Crystal record: HfMoAs2 (Imm2)

The starting structure is that of NbP (I4_1md), with P replaced by As and Nb replaced by equal parts of Hf and Mo in one ordered arrangement.

Method
The geometry is from PBEsol (420 eV cutoff) under symmetry constraints. Values from the machine-learned potential PET-OMAD-S follow a separate relaxation.

Computing times, on virtual CPUs of a shared Intel Xeon (Granite Rapids) server
Method | k-points | One run
PBEsol | 11×11×11 | 3.3 min on 1 CPU
r2SCAN | 11×11×11 | 2.6 min on 1 CPU
PET-OMAD-S | n/a | under 1 s on 1 CPU
One run is the wall time to compute the 4-atom cell from scratch, at fixed geometry with those k-points, plus any analysis of its bands, orbitals and charges, which differs between methods.

The density of states is a broadened average over interpolated bands, and can be 20% or more from the value at the Fermi level itself. The Fermi velocity is from interpolated bands, which at times puts it 10 to 20% too low.

Structure
Orthorhombic, Imm2 (No. 44), with a = 3.342 Å, b = 3.532 Å, c = 11.736 Å
As 2a (0, 0, 0.9211), 2b (0, 1/2, 0.1619)
Mo 2a (0, 0, 0.5010)
Hf 2b (1/2, 0, 0.2508)

Properties
Property | Method and value
Formation energy (eV/atom) | PBEsol gives −0.667, PET-OMAD-S gives −0.662
Volume per atom (Å³) | PBEsol gives 17.32, PET-OMAD-S gives 17.37
Bulk modulus (GPa) | PET-OMAD-S gives 159
Density of states at E_F (states/eV per atom) | PBEsol gives 0.20
Mean Fermi velocity (10⁵ m/s) | PBEsol gives 3.2

It has no band gap in PBEsol, and the states at the Fermi level are mainly Mo d and Hf d.

Stability
At 0 K, PET-OMAD-S finds no imaginary vibration in a supercell of 64 atoms.